Crystal record: LaIrSiC (P4/nmm)

LaIrSiC was built from LaIrSiN (P4/nmm) by replacing N by C.

How was it computed?
The geometry is from r2SCAN (our DFT code, 500 eV cutoff) under symmetry constraints. Values from the hybrid HSE06 (our DFT code) and PBEsol (our DFT code) follow a separate relaxation.

Computing times, on virtual CPUs of a shared Intel Xeon server
Method | k-points | One run
r2SCAN (our DFT code) | 9×9×5 | 97 s on 1 CPU
PBEsol (our DFT code) | 9×9×5 | 50 s on 1 CPU
LAK (VASP) | 9×9×5 | not given
OFR2 (VASP) | 9×9×5 | not given
HSEsol (our DFT code) | 7×7×4 | 77 s on 4 CPUs
HSE06 (our DFT code) | 7×7×4 | 81 s on 4 CPUs
One run is the wall time to compute the 8-atom cell from scratch, at fixed geometry with those k-points, plus any analysis of its bands, orbitals and charges, which differs between methods.

The formation energy's elemental references include diamond-cubic C. The resistivity is only the part that phonons cause in a perfect, ordered crystal, by the Boltzmann equation with harmonic phonons and no thermal expansion. In tests, half of 74 compounds measured 1.1 to 2 times r2SCAN's value, or 1.2 to 2.1 times PBEsol's, in part from their defects. A quarter measured more, carbides often several times as much, and a few about a third less than was computed. Spin-orbit coupling is left out, and can matter with Ir: in tests with Ta, W, Re, Ir and Pt, leaving it out put the resistivity 4 to 36% low. The mean over directions is the inverse of the mean conductivity, and is near a polycrystal's value. HSE06 tends to make a metal's bands too wide and its moments too large, so a GGA is often nearer to measurement.

Where are the atoms?
Tetragonal, P4/nmm (No. 129, origin choice 1), with a = 4.028 Å, c = 8.541 Å
C 2c (0, 1/2, 0.360)
Si 2c (0, 1/2, 0.149)
La 2c (1/2, 0, 0.344)
Ir 2a (0, 0, 0)

What does the calculation predict?
Property | r2SCAN | HSE06 | PBEsol
Formation energy (eV/atom) | −0.780 | −0.749 | −0.627
Volume per atom (Å³) | 17.33 | 17.17 | 16.94
Resistivity from phonons at 300 K (mean over directions), in μΩ cm | 26.2 | n/a | 28.4
Bulk modulus (GPa) | n/a | n/a | 155

It has no band gap in r2SCAN. It has none in HSEsol or HSE06 either.

What is known of its stability?
At 0 K, r2SCAN finds no imaginary vibration in a supercell of 144 atoms, though the machine-learned potential MACE-MPA-0 finds it unstable, with imaginary vibration at the zone centre (down to 30i cm⁻¹).